Computed properties of Pt6CoNiGe4Si4 (Cm)

This crystal was modelled from Pt3NiGe2Si2 (Pm; itself made from PtSi by substitution) by replacing 50% of the Ni by Co in an ordered pattern.

Method
Structure relaxed by PBE in the program VASP. Relaxed separately: the machine-learned potential PET-OMat-S.

Computing times, on virtual CPUs of a shared server
Method | k-points | One run
PBE (VASP) | 5×5×5 | 2.1 min on 8 CPUs
r2SCAN (VASP) | 5×5×5 | 4.2 min on 16 CPUs
PET-OMat-S | n/a | under 1 s on 1 CPU
One run is the wall time to compute the 16-atom cell from scratch, at fixed geometry with those k-points, plus any analysis of its bands, orbitals and charges, which differs between methods.

The density of states is a broadened average over interpolated bands, and can be 20% or more from the value at the Fermi level itself. The properties listed below are for a state with no moment on Co or Ni.

Structure
The crystal is monoclinic, Cm (No. 8), with a = 11.192 Å, b = 7.208 Å, c = 8.234 Å, β = 132.7°. Its sites are Si 2a (0.7018, 0, 0.079), 2a (0.2000, 0, 0.072), 4b (0.3967, 0.253, 0.595); Co 2a (0.0938, 0, 0.699); Ni 2a (0.5938, 0, 0.696); Ge 4b (0.2863, 0.247, 0.901), 2a (0.1168, 0, 0.428), 2a (0.6164, 0, 0.422); Pt 4b (0.4020, 0.249, 0.315), 2a (0.9054, 0, 0.801), 2a (0.4094, 0, 0.802), 4b (0.0963, 0.248, 0.189).

Stability
At 0 K, PET-OMat-S finds no imaginary vibration in a supercell of 64 atoms.

Properties
Property | Method and value
Formation energy (eV/atom) | PBE gives −0.532, PET-OMat-S gives −0.519
Volume per atom (Å³) | PBE gives 15.25, PET-OMat-S gives 15.22
Bulk modulus (GPa) | PET-OMat-S gives 157
Density of states within 0.4 eV of E_F (states/eV per atom) | PBE gives 0.30

It has no band gap in PBE.